Trigonal Ba3SSe2 from first principles

This crystal was modelled from Sr3SSe2 (P-3m1) by replacing Sr by Ba.

VASP relaxed the cell in r2SCAN, with PBE PAW potentials (S, Se, Ba_sv_GW), a 520 eV cutoff, Gaussian smearing of 0.02 eV. That geometry also served for the hybrid HSE06 (VASP). A copy was also relaxed with PBEsol (Quantum ESPRESSO).

Computing times, on virtual CPUs of a shared Intel Xeon server
Method | k-points | One run
r2SCAN (VASP) | 7×7×3 | not given
PBEsol (Quantum ESPRESSO) | 7×7×3 | 3.8 min on 1 CPU
GLLB-SC (GPAW) | 7×7×3 | not given
mTASK (VASP) | 7×7×3 | not given
r2SCANh (VASP) | 4×4×2 | not given
HSE06 (VASP) | 4×4×2 | not given
One run is the wall time to compute the 6-atom cell from scratch, at fixed geometry with those k-points, plus any analysis of its bands, orbitals and charges, which differs between methods.

The formation energy's elemental references include the S8 molecule.

data_Ba3SSe2
_symmetry_space_group_name_H-M 'P-3m1'
_symmetry_Int_Tables_number 164
_cell_length_a 4.645
_cell_length_b 4.645
_cell_length_c 11.384
_cell_angle_alpha 90
_cell_angle_beta 90
_cell_angle_gamma 120
loop_
_atom_site_label
_atom_site_fract_x
_atom_site_fract_y
_atom_site_fract_z
S1 0 0 0.5
Se1 0.6667 0.3333 0.1702
Ba1 0 0 0
Ba2 0.3333 0.6667 0.3405

Property | Method and value
Band gap (eV) | r2SCAN gives 2.41, HSE06 gives 2.91, PBEsol gives 1.85
Formation energy (eV/atom) | r2SCAN gives −2.400, PBEsol gives −2.082
Volume per atom (Å³) | r2SCAN gives 35.45, PBEsol gives 34.10
Mean static permittivity | PBEsol gives 14.0
Bulk modulus (GPa) | PBEsol gives 42
Harmonic-mean electron mass (m_e) | r2SCAN gives 0.428, PBEsol gives 0.403

In r2SCAN the gap is indirect; the valence edge is mainly Se p; the conduction edge is mainly Ba d. GLLB-SC in the program GPAW disagrees on the band gap, giving 4.16 eV. mTASK in the program VASP disagrees on the band gap, giving 4.06 eV.

At 0 K, r2SCAN finds no imaginary vibration at the zone centre.